Relaxed structures: Zr2ZnN

In Zr2ZnN, every Zr atom was replaced by Sn or Hf. Each began in the structure of Zr2ZnN, and the atoms and the lattice relaxed within its symmetry.

Zr2ZnN (R-3m), relaxed in PBEsol (our DFT code):
{"group": "R-3m", "cell": {"a": 3.251, "c": 20.593}, "sites": [["N", "3b", 0, 0, 0.5], ["Zn", "3a", 0, 0, 0], ["Zr", "6c", 0, 0, 0.2268]]}

Zr2ZnN (R-3m), relaxed in mBEEF (VASP):
{"group": "R-3m", "cell": {"a": 3.27, "c": 20.68}, "sites": [["N", "3b", 0, 0, 0.5], ["Zn", "3a", 0, 0, 0], ["Zr", "6c", 0, 0, 0.2268]]}

Sn2ZnN (C2/m), unstable to distortion according to a learned potential, relaxed in LDA (VASP):
{"group": "C2/m", "cell": {"a": 5.822, "b": 3.362, "c": 7.253, "beta": 105.67}, "sites": [["N", "2d", 0, 0.5, 0.5], ["Sn", "4i", 0.2351, 0, 0.7044], ["Zn", "2a", 0, 0, 0]]}

Sn2ZnN (C2/m), unstable to distortion according to a learned potential, relaxed in r2SCAN (our DFT code):
{"group": "C2/m", "cell": {"a": 5.919, "b": 3.414, "c": 7.34, "beta": 105.65}, "sites": [["N", "2d", 0, 0.5, 0.5], ["Sn", "4i", 0.2342, 0, 0.703], ["Zn", "2a", 0, 0, 0]]}

Sn2ZnN (C2/m), unstable to distortion according to a learned potential, relaxed in HSE06 (our DFT code):
{"group": "C2/m", "cell": {"a": 5.819, "b": 3.374, "c": 7.677, "beta": 105.19}, "sites": [["N", "2d", 0, 0.5, 0.5], ["Sn", "4i", 0.2336, 0, 0.695], ["Zn", "2a", 0, 0, 0]]}

Hf2ZnN (R-3m), relaxed in LDA (VASP):
{"group": "R-3m", "cell": {"a": 3.173, "c": 20.226}, "sites": [["Hf", "6c", 0, 0, 0.2273], ["N", "3b", 0, 0, 0.5], ["Zn", "3a", 0, 0, 0]]}

Hf2ZnN (R-3m), relaxed in mBEEF (VASP):
{"group": "R-3m", "cell": {"a": 3.19, "c": 20.533}, "sites": [["Hf", "6c", 0, 0, 0.2267], ["N", "3b", 0, 0, 0.5], ["Zn", "3a", 0, 0, 0]]}

Hf2ZnN (R-3m), relaxed in HSE06 (our DFT code):
{"group": "R-3m", "cell": {"a": 3.222, "c": 20.82}, "sites": [["Hf", "6c", 0, 0, 0.2262], ["N", "3b", 0, 0, 0.5], ["Zn", "3a", 0, 0, 0]]}
